Computed properties of Bi2Sc2Se3Te3 (Cm)

This crystal was built from Bi2Sb2Se3Te3 (Cm; itself made from Sb2Te3 by substitution) by replacing Sb by Sc.

We optimised the atoms and lattice with plane-wave PBE+D3(BJ) in our DFT code, keeping the symmetry. We then ran the hybrid HSE03 (our DFT code) on the result. For comparison we relaxed it with the machine-learned potential PET-OMat-S+D3(BJ).

Computing times, on virtual CPUs of a shared Intel Xeon (Granite Rapids) server
Method | k-points | One run
PBE+D3(BJ) (our DFT code) | 7×7×3 | 3.6 min on 2 CPUs
r2SCAN (VASP) | 7×7×3 | not given
HSE03 (our DFT code) | 4×4×2 | 8.7 min on 2 CPUs
PET-OMat-S+D3(BJ) | n/a | under 1 s on 1 CPU
One run is the wall time to compute the 10-atom cell from scratch, at fixed geometry with those k-points, plus any analysis of its bands, orbitals and charges, which differs between methods.

A machine-learned potential finds that this structure, once disturbed, distorts and gains at least 91 meV per atom. Spin-orbit coupling is left out of the properties listed below, though the crystal holds Bi and Te.

The crystal is monoclinic (Cm). Its primitive cell in POSCAR format:
Bi2Sc2Se3Te3
1.0
7.1406 -1.9458 0.1822
7.1406 1.9458 0.1822
-0.6797 0 10.2494
Se Sc Te Bi
3 2 3 2
Direct
0.8025 0.8025 0.3385
0.4359 0.4359 0.7014
0.6351 0.6351 0.9528
0.0484 0.0484 0.8118
0.7943 0.7943 0.7842
0.1866 0.1866 0.6313
0.5557 0.5557 0.3937
0.3585 0.3585 0.9886
0.9714 0.9714 0.2148
0.2115 0.2115 0.183

Property | Method and value
Band gap (eV) | PBE+D3(BJ) gives 0.39, HSE03 gives 0.67
Formation energy (eV/atom) | PBE+D3(BJ) gives −0.749, PET-OMat-S+D3(BJ) gives −0.747
Volume per atom (Å³) | PBE+D3(BJ) gives 28.53, PET-OMat-S+D3(BJ) gives 28.46
Harmonic-mean electron mass (m_e) | PBE+D3(BJ) gives 0.429

In PBE+D3(BJ) the gap is nearly direct.

At 0 K, PET-OMat-S+D3(BJ) finds it unstable against strain.